Relaxed structures: TiTa7

In TiTa7, every Ti atom was replaced by Ni, Zr or Nb. Each began in the structure of TiTa7, and the atoms and the lattice relaxed within its symmetry.

TiTa7 (P4/mmm), relaxed in SOGGA (VASP):
{"group": "P4/mmm", "cell": {"a": 4.628, "c": 6.514}, "sites": [["Ta", "1b", 0, 0, 0.5], ["Ta", "1c", 0.5, 0.5, 0], ["Ta", "1d", 0.5, 0.5, 0.5], ["Ta", "4i", 0, 0.5, 0.2503], ["Ti", "1a", 0, 0, 0]]}

TiTa7 (P4/mmm), relaxed in r2SCAN+rVV10 (our DFT code):
{"group": "P4/mmm", "cell": {"a": 4.657, "c": 6.545}, "sites": [["Ta", "1b", 0, 0, 0.5], ["Ta", "1c", 0.5, 0.5, 0], ["Ta", "1d", 0.5, 0.5, 0.5], ["Ta", "4i", 0, 0.5, 0.251], ["Ti", "1a", 0, 0, 0]]}

TiTa7 (P4/mmm), relaxed in HSE06 (our DFT code):
{"group": "P4/mmm", "cell": {"a": 4.668, "c": 6.605}, "sites": [["Ta", "1b", 0, 0, 0.5], ["Ta", "1c", 0.5, 0.5, 0], ["Ta", "1d", 0.5, 0.5, 0.5], ["Ta", "4i", 0, 0.5, 0.2524], ["Ti", "1a", 0, 0, 0]]}

TiTa7 (P4/mmm), relaxed in HISS (our DFT code):
{"group": "P4/mmm", "cell": {"a": 4.669, "c": 6.614}, "sites": [["Ta", "1b", 0, 0, 0.5], ["Ta", "1c", 0.5, 0.5, 0], ["Ta", "1d", 0.5, 0.5, 0.5], ["Ta", "4i", 0, 0.5, 0.2531], ["Ti", "1a", 0, 0, 0]]}

NiTa7 (P4/mmm), relaxed in PBEsol (our DFT code):
{"group": "P4/mmm", "cell": {"a": 4.539, "c": 6.502}, "sites": [["Ni", "1a", 0, 0, 0], ["Ta", "1b", 0, 0, 0.5], ["Ta", "1c", 0.5, 0.5, 0], ["Ta", "1d", 0.5, 0.5, 0.5], ["Ta", "4i", 0, 0.5, 0.244]]}

NiTa7 (P4/mmm), relaxed in SOGGA (VASP):
{"group": "P4/mmm", "cell": {"a": 4.532, "c": 6.495}, "sites": [["Ni", "1a", 0, 0, 0], ["Ta", "1b", 0, 0, 0.5], ["Ta", "1c", 0.5, 0.5, 0], ["Ta", "1d", 0.5, 0.5, 0.5], ["Ta", "4i", 0, 0.5, 0.2437]]}

NiTa7 (P4/mmm), relaxed in r2SCAN+rVV10 (our DFT code):
{"group": "P4/mmm", "cell": {"a": 4.547, "c": 6.539}, "sites": [["Ni", "1a", 0, 0, 0], ["Ta", "1b", 0, 0, 0.5], ["Ta", "1c", 0.5, 0.5, 0], ["Ta", "1d", 0.5, 0.5, 0.5], ["Ta", "4i", 0, 0.5, 0.2433]]}

NiTa7 (P4/mmm), relaxed in HSE06 (our DFT code):
{"group": "P4/mmm", "cell": {"a": 4.547, "c": 6.611}, "sites": [["Ni", "1a", 0, 0, 0], ["Ta", "1b", 0, 0, 0.5], ["Ta", "1c", 0.5, 0.5, 0], ["Ta", "1d", 0.5, 0.5, 0.5], ["Ta", "4i", 0, 0.5, 0.2428]]}

NiTa7 (P4/mmm), relaxed in HISS (our DFT code):
{"group": "P4/mmm", "cell": {"a": 4.52, "c": 6.677}, "sites": [["Ni", "1a", 0, 0, 0], ["Ta", "1b", 0, 0, 0.5], ["Ta", "1c", 0.5, 0.5, 0], ["Ta", "1d", 0.5, 0.5, 0.5], ["Ta", "4i", 0, 0.5, 0.2401]]}

ZrTa7 (P4/mmm), relaxed in SOGGA (VASP):
{"group": "P4/mmm", "cell": {"a": 4.667, "c": 6.627}, "sites": [["Ta", "1b", 0, 0, 0.5], ["Ta", "1c", 0.5, 0.5, 0], ["Ta", "1d", 0.5, 0.5, 0.5], ["Ta", "4i", 0, 0.5, 0.2578], ["Zr", "1a", 0, 0, 0]]}

ZrTa7 (P4/mmm), relaxed in r2SCAN+rVV10 (our DFT code):
{"group": "P4/mmm", "cell": {"a": 4.697, "c": 6.667}, "sites": [["Ta", "1b", 0, 0, 0.5], ["Ta", "1c", 0.5, 0.5, 0], ["Ta", "1d", 0.5, 0.5, 0.5], ["Ta", "4i", 0, 0.5, 0.2593], ["Zr", "1a", 0, 0, 0]]}

ZrTa7 (P4/mmm), relaxed in HSE06 (our DFT code):
{"group": "P4/mmm", "cell": {"a": 4.707, "c": 6.735}, "sites": [["Ta", "1b", 0, 0, 0.5], ["Ta", "1c", 0.5, 0.5, 0], ["Ta", "1d", 0.5, 0.5, 0.5], ["Ta", "4i", 0, 0.5, 0.2617], ["Zr", "1a", 0, 0, 0]]}

ZrTa7 (P4/mmm), relaxed in HISS (our DFT code):
{"group": "P4/mmm", "cell": {"a": 4.71, "c": 6.745}, "sites": [["Ta", "1b", 0, 0, 0.5], ["Ta", "1c", 0.5, 0.5, 0], ["Ta", "1d", 0.5, 0.5, 0.5], ["Ta", "4i", 0, 0.5, 0.2632], ["Zr", "1a", 0, 0, 0]]}

NbTa7 (P4/mmm), relaxed in SOGGA (VASP):
{"group": "P4/mmm", "cell": {"a": 4.633, "c": 6.55}, "sites": [["Nb", "1a", 0, 0, 0], ["Ta", "1b", 0, 0, 0.5], ["Ta", "1c", 0.5, 0.5, 0], ["Ta", "1d", 0.5, 0.5, 0.5], ["Ta", "4i", 0, 0.5, 0.2493]]}

NbTa7 (P4/mmm), relaxed in r2SCAN+rVV10 (our DFT code):
{"group": "P4/mmm", "cell": {"a": 4.666, "c": 6.57}, "sites": [["Nb", "1a", 0, 0, 0], ["Ta", "1b", 0, 0, 0.5], ["Ta", "1c", 0.5, 0.5, 0], ["Ta", "1d", 0.5, 0.5, 0.5], ["Ta", "4i", 0, 0.5, 0.2495]]}

NbTa7 (P4/mmm), relaxed in HSE06 (our DFT code):
{"group": "P4/mmm", "cell": {"a": 4.678, "c": 6.604}, "sites": [["Nb", "1a", 0, 0, 0], ["Ta", "1b", 0, 0, 0.5], ["Ta", "1c", 0.5, 0.5, 0], ["Ta", "1d", 0.5, 0.5, 0.5], ["Ta", "4i", 0, 0.5, 0.2488]]}

NbTa7 (P4/mmm), relaxed in HISS (our DFT code):
{"group": "P4/mmm", "cell": {"a": 4.679, "c": 6.605}, "sites": [["Nb", "1a", 0, 0, 0], ["Ta", "1b", 0, 0, 0.5], ["Ta", "1c", 0.5, 0.5, 0], ["Ta", "1d", 0.5, 0.5, 0.5], ["Ta", "4i", 0, 0.5, 0.2487]]}

NiTa7 (P4/mmm), held on the lattice of TiTa7, relaxed in r2SCAN (our DFT code):
{"group": "P4/mmm", "cell": {"a": 4.672, "c": 6.564}, "sites": [["Ni", "1a", 0, 0, 0], ["Ta", "1b", 0, 0, 0.5], ["Ta", "1c", 0.5, 0.5, 0], ["Ta", "1d", 0.5, 0.5, 0.5], ["Ta", "4i", 0, 0.5, 0.2446]]}

NiTa7 (P4/mmm), held on the lattice of TiTa7, relaxed in PBEsol (our DFT code):
{"group": "P4/mmm", "cell": {"a": 4.634, "c": 6.524}, "sites": [["Ni", "1a", 0, 0, 0], ["Ta", "1b", 0, 0, 0.5], ["Ta", "1c", 0.5, 0.5, 0], ["Ta", "1d", 0.5, 0.5, 0.5], ["Ta", "4i", 0, 0.5, 0.2449]]}

NiTa7 (P4/mmm), held on the lattice of TiTa7, relaxed in SOGGA (VASP):
{"group": "P4/mmm", "cell": {"a": 4.629, "c": 6.513}, "sites": [["Ni", "1a", 0, 0, 0], ["Ta", "1b", 0, 0, 0.5], ["Ta", "1c", 0.5, 0.5, 0], ["Ta", "1d", 0.5, 0.5, 0.5], ["Ta", "4i", 0, 0.5, 0.2447]]}

NiTa7 (P4/mmm), held on the lattice of TiTa7, relaxed in r2SCAN+rVV10 (our DFT code):
{"group": "P4/mmm", "cell": {"a": 4.657, "c": 6.545}, "sites": [["Ni", "1a", 0, 0, 0], ["Ta", "1b", 0, 0, 0.5], ["Ta", "1c", 0.5, 0.5, 0], ["Ta", "1d", 0.5, 0.5, 0.5], ["Ta", "4i", 0, 0.5, 0.2445]]}

NiTa7 (P4/mmm), held on the lattice of TiTa7, relaxed in HSE06 (our DFT code):
{"group": "P4/mmm", "cell": {"a": 4.669, "c": 6.601}, "sites": [["Ni", "1a", 0, 0, 0], ["Ta", "1b", 0, 0, 0.5], ["Ta", "1c", 0.5, 0.5, 0], ["Ta", "1d", 0.5, 0.5, 0.5], ["Ta", "4i", 0, 0.5, 0.2446]]}

NiTa7 (P4/mmm), held on the lattice of TiTa7, relaxed in HISS (our DFT code):
{"group": "P4/mmm", "cell": {"a": 4.667, "c": 6.62}, "sites": [["Ni", "1a", 0, 0, 0], ["Ta", "1b", 0, 0, 0.5], ["Ta", "1c", 0.5, 0.5, 0], ["Ta", "1d", 0.5, 0.5, 0.5], ["Ta", "4i", 0, 0.5, 0.2432]]}
